Sc4SnPTe2 (P2/m)

Sc4SnPTe2 was derived from Sc4GeAsTe2 (P2/m) by replacing Ge by Sn, then replacing As by P.

The geometry is from r2SCAN (our DFT code, 500 eV cutoff) under symmetry constraints. Values from PBEsol (our DFT code) and the machine-learned potential MACE-MPA-0 follow a separate relaxation.

Computing times, on virtual CPUs of a shared AMD EPYC server
Method | k-points | One run
r2SCAN (our DFT code) | 5×9×5 | 69 s on 1 CPU
PBEsol (our DFT code) | 5×9×5 | 43 s on 1 CPU
r2SCAN+D3(BJ)-ATM+SOC (our DFT code) | 5×9×5 | 87 s on 2 CPUs
r2SCAN-L (VASP) | 5×9×5 | not given
HSE06 (our DFT code) | 4×7×4 | 42 s on 4 CPUs
MACE-MPA-0 | n/a | under 1 s on 1 CPU
One run is the wall time to compute the 8-atom cell from scratch, at fixed geometry with those k-points, plus any analysis of its bands, orbitals and charges, which differs between methods.

The formation energy's elemental references include orthorhombic P. The density of states is a broadened average over interpolated bands, and can be 20% or more from the value at the Fermi level itself.

data_Sc4SnPTe2
_symmetry_space_group_name_H-M 'P2/m'
_symmetry_Int_Tables_number 10
_cell_length_a 7.051
_cell_length_b 4.031
_cell_length_c 7.102
_cell_angle_alpha 90
_cell_angle_beta 109.05
_cell_angle_gamma 90
loop_
_atom_site_label
_atom_site_fract_x
_atom_site_fract_y
_atom_site_fract_z
Sc1 0.7255 0 0.2155
Sc2 0.2572 0.5 0.2266
Sn1 0 0 0
P1 0.5 0.5 0
Te1 0 0.5 0.5
Te2 0.5 0 0.5

Formation energy (eV/atom): r2SCAN gives −1.284, PBEsol gives −1.159, MACE-MPA-0 gives −1.110
Volume per atom (Å³): r2SCAN gives 23.85, PBEsol gives 22.88, MACE-MPA-0 gives 23.97
Bulk modulus (GPa): MACE-MPA-0 gives 65
Density of states at E_F (states/eV per atom): r2SCAN gives 0.38, PBEsol gives 0.43

It has no band gap in r2SCAN, and the states at the Fermi level are mainly Sc d. It has none in HSE06 either.

At 0 K, MACE-MPA-0 finds no imaginary vibration in a supercell of 16 atoms.